Computed properties of Sr2AlO4 (I4/mmm)

The starting structure is a calculated one from the Alexandria database (agm001077721).

How was it computed?
Our DFT code relaxed the cell in r2SCAN, with our DFT code's soft PAW datasets, plane waves to 500 eV, Gaussian smearing of 0.1 eV. That geometry also served for the hybrid HSE06 (our DFT code). A copy was also relaxed with PBEsol (our DFT code) and the machine-learned potential MACE-MPA-0.

Computing times, on virtual CPUs of a shared AMD EPYC server
Method | k-points | One run
r2SCAN (our DFT code) | 10×10×10 | 34 s on 1 CPU
r2SCAN (VASP) | 10×10×10 | not given
PBEsol (our DFT code) | 10×10×10 | 21 s on 1 CPU
MS0 (VASP) | 10×10×10 | not given
r2SCAN (our DFT code, second run) | 10×10×10 | 21 s on 1 CPU
HSE06 (our DFT code) | 10×10×10 | 58 s on 8 CPUs
HISS (our DFT code) | 10×10×10 | 64 s on 8 CPUs
MACE-MPA-0 | n/a | under 1 s on 1 CPU
One run is the wall time to compute the 7-atom cell from scratch, at fixed geometry with those k-points, plus any analysis of its bands, orbitals and charges, which differs between methods.

HSE06 tends to make a metal's bands too wide and its moments too large, so a GGA is often nearer to measurement. The density of states is a broadened average over interpolated bands, and can be 20% or more from the value at the Fermi level itself. The k-mesh alone can make changes of about 3% in the density of states, so its trend here is hardly resolved.

Where are the atoms?
The crystal is tetragonal (I4/mmm). Its primitive cell in fractional coordinates:
a, b, c = 3.785, 3.785, 6.809 Å; α, β, γ = 106.14°, 73.86°, 90°
O 0.5 0 0
O 0 0.5 0
O 0.1553 0.8447 0.6894
O 0.8447 0.1553 0.3106
Al 0 0 0
Sr 0.3565 0.6435 0.2871
Sr 0.6435 0.3565 0.7129

What does the calculation predict?
Property | r2SCAN | HSE06 | PBEsol | MACE-MPA-0
Formation energy (eV/atom) | −2.899 | n/a | −2.747 | −2.811
Volume per atom (Å³) | 12.82 | n/a | 12.64 | 13.38
Bulk modulus (GPa) | n/a | n/a | 122 | 101
Density of states at E_F (states/eV per atom) | 1.03 | 0.81 | 1.05 | n/a
Shear modulus (GPa) | n/a | n/a | 61 | 52
Debye temperature from elasticity (K) | n/a | n/a | 497 | 464
Highest phonon at Γ (cm⁻¹) | n/a | n/a | 646 | 542

It has no band gap in r2SCAN, and the states at the Fermi level are mainly O p. It has none in HSE06 or HISS either.

What is known of its stability?
At 0 K, PBEsol finds no imaginary vibration at the zone centre.